Relaxed structures: ZrTi3N4

In ZrTi3N4, every Ti atom was replaced by Si, Cr or Hf. Each began in the structure of ZrTi3N4, and the atoms and the lattice relaxed within its symmetry.

ZrHf3N4 (R-3m), held on the lattice of ZrTi3N4, relaxed in PBE (VASP):
{"group": "R-3m", "cell": {"a": 3.07, "c": 30.08}, "sites": [["Hf", "3b", 0, 0, 0.5], ["Hf", "6c", 0, 0, 0.2498], ["N", "6c", 0, 0, 0.1252], ["N", "6c", 0, 0, 0.3766], ["Zr", "3a", 0, 0, 0]]}
